Relaxed structures: GaBNSb

Hydrostatic pressure was applied to GaBNSb. The atoms and the lattice relaxed at each pressure.

GaBNSb (Pmm2), unstable to distortion according to a learned potential, relaxed in rev-vdW-DF2 (VASP):
{"group": "Pmm2", "cell": {"a": 2.685, "b": 3.199, "c": 7.939}, "sites": [["B", "1d", 0.5, 0.5, 0.5996], ["Ga", "1a", 0, 0, 0.8665], ["N", "1b", 0, 0.5, 0.6814], ["Sb", "1c", 0.5, 0, 0.3524]]}

GaBNSb (Pmm2), at 1.5 GPa, relaxed in rev-vdW-DF2 (VASP):
{"group": "Pmm2", "cell": {"a": 2.681, "b": 3.148, "c": 7.72}, "sites": [["B", "1d", 0.5, 0.5, 0.5992], ["Ga", "1a", 0, 0, 0.8757], ["N", "1b", 0, 0.5, 0.6822], ["Sb", "1c", 0.5, 0, 0.3429]]}

GaBNSb (Pmm2), at 3 GPa, relaxed in rev-vdW-DF2 (VASP):
{"group": "Pmm2", "cell": {"a": 2.68, "b": 3.083, "c": 7.608}, "sites": [["B", "1d", 0.5, 0.5, 0.5995], ["Ga", "1a", 0, 0, 0.883], ["N", "1b", 0, 0.5, 0.682], ["Sb", "1c", 0.5, 0, 0.3356]]}

GaBNSb (Pmm2), at 6 GPa, relaxed in rev-vdW-DF2 (VASP):
{"group": "Pmm2", "cell": {"a": 2.67, "b": 3.004, "c": 7.482}, "sites": [["B", "1d", 0.5, 0.5, 0.5997], ["Ga", "1a", 0, 0, 0.8906], ["N", "1b", 0, 0.5, 0.6821], ["Sb", "1c", 0.5, 0, 0.3276]]}
